Trigonal NbPt3S6Se2 from first principles

NbPt3S6Se2 was modelled from SnPt3S6Se2 (P3m1; itself made from PtS2 by substitution) by replacing Sn by Nb.

How was it computed?
The geometry is from r2SCAN+D3(BJ) (our DFT code, 500 eV cutoff) under symmetry constraints. Values from the hybrid HSE06+D3(BJ) (our DFT code) and rVV10 (our DFT code) follow a separate relaxation.

Computing times, on virtual CPUs of a shared Intel Xeon server
Method | k-points | One run
r2SCAN+D3(BJ) (our DFT code) | 10×10×2 | 2.5 min on 2 CPUs
r2SCAN+D3(BJ) (VASP) | 10×10×2 | not given
rVV10 (our DFT code) | 10×10×2 | 2.6 min on 1 CPU
HSE06+D3(BJ) (our DFT code) | 10×10×2 | 2.6 min on 8 CPUs
One run is the wall time to compute the 12-atom cell from scratch, at fixed geometry with those k-points, plus any analysis of its bands, orbitals and charges, which differs between methods.

The formation energy's elemental references include the S8 molecule. HSE06+D3(BJ) (our DFT code): In tests on layered crystals, this functional made a layer's own lattice about 1% too small, and put the layers about 3% too close. HSE06+D3(BJ) tends to make a metal's bands too wide and its moments too large, so a GGA is often nearer to measurement. The density of states is a broadened average over interpolated bands, and can be 20% or more from the value at the Fermi level itself.

Where are the atoms?
data_NbPt3S6Se2
_symmetry_space_group_name_H-M 'P3m1'
_symmetry_Int_Tables_number 156
_cell_length_a 3.547
_cell_length_b 3.547
_cell_length_c 21.839
_cell_angle_alpha 90
_cell_angle_beta 90
_cell_angle_gamma 120
loop_
_atom_site_label
_atom_site_fract_x
_atom_site_fract_y
_atom_site_fract_z
S1 0.3333 0.6667 0.0565
S2 0.3333 0.6667 0.3081
S3 0.6667 0.3333 0.6849
S4 0.3333 0.6667 0.5585
S5 0.6667 0.3333 0.9441
S6 0.3333 0.6667 0.8178
Se1 0.6667 0.3333 0.1878
Se2 0.6667 0.3333 0.4382
Nb1 0 0 0.7512
Pt1 0 0 0.0004
Pt2 0 0 0.251
Pt3 0 0 0.5013

What does the calculation predict?
Method | Formation energy (eV/atom) | Volume per atom (Å³) | Density of states within 0.4 eV of E_F (states/eV per atom)
r2SCAN+D3(BJ) | −0.657 | 19.82 | 0.21
HSE06+D3(BJ) | −0.650 | 18.27 | 0.17
rVV10 | −0.577 | 20.42 | 0.28

It has no band gap in r2SCAN+D3(BJ), and the states at the Fermi level are mainly Nb d. It has none in HSE06+D3(BJ) either. The tight-binding model GFN1-xTB disagrees on the density of states within 0.4 eV of E_F, giving 0.83 states/eV per atom.